Relaxed structures: NbNi2

In NbNi2, one Nb atom in 8 was replaced by Ti or Hf. All runs used one cell of 24 atoms, in which the atoms and the lattice relaxed.

Ti substituting for Nb in NbNi2 (Fd-3m), 1 in 8, spin-polarized, relaxed in PBEsol:
{"group": "P-43m", "cell": {"a": 6.692}, "sites": [["Nb", "3d", 0, 0, 0.5], ["Nb", "4e", 0.2509, 0.2509, 0.2509], ["Ni", "4e", 0.1253, 0.1253, 0.8747], ["Ni", "12i", 0.1261, 0.3757, 0.6243], ["Ti", "1b", 0.5, 0.5, 0.5]]}

Ti substituting for Nb in NbNi2 (Fd-3m), 1 in 8, spin-polarized, relaxed in HSE06 (doubtful):
{"group": "P-43m", "cell": {"a": 6.756}, "sites": [["Nb", "3d", 0, 0, 0.5], ["Nb", "4e", 0.2511, 0.2511, 0.2511], ["Ni", "4e", 0.125, 0.125, 0.875], ["Ni", "12i", 0.1252, 0.3749, 0.6251], ["Ti", "1b", 0.5, 0.5, 0.5]]}

Hf substituting for Nb in NbNi2 (Fd-3m), 1 in 8, spin-polarized, relaxed in PBEsol:
{"group": "P-43m", "cell": {"a": 6.72}, "sites": [["Hf", "1b", 0.5, 0.5, 0.5], ["Nb", "3d", 0, 0, 0.5], ["Nb", "4e", 0.2433, 0.2433, 0.2433], ["Ni", "4e", 0.1254, 0.1254, 0.8746], ["Ni", "12i", 0.1247, 0.3752, 0.6248]]}

Hf substituting for Nb in NbNi2 (Fd-3m), 1 in 8, spin-polarized, relaxed in HSE06 (doubtful):
{"group": "P-43m", "cell": {"a": 6.788}, "sites": [["Hf", "1b", 0.5, 0.5, 0.5], ["Nb", "3d", 0, 0, 0.5], ["Nb", "4e", 0.2392, 0.2392, 0.2392], ["Ni", "4e", 0.1256, 0.1256, 0.8744], ["Ni", "12i", 0.1256, 0.3757, 0.6243]]}
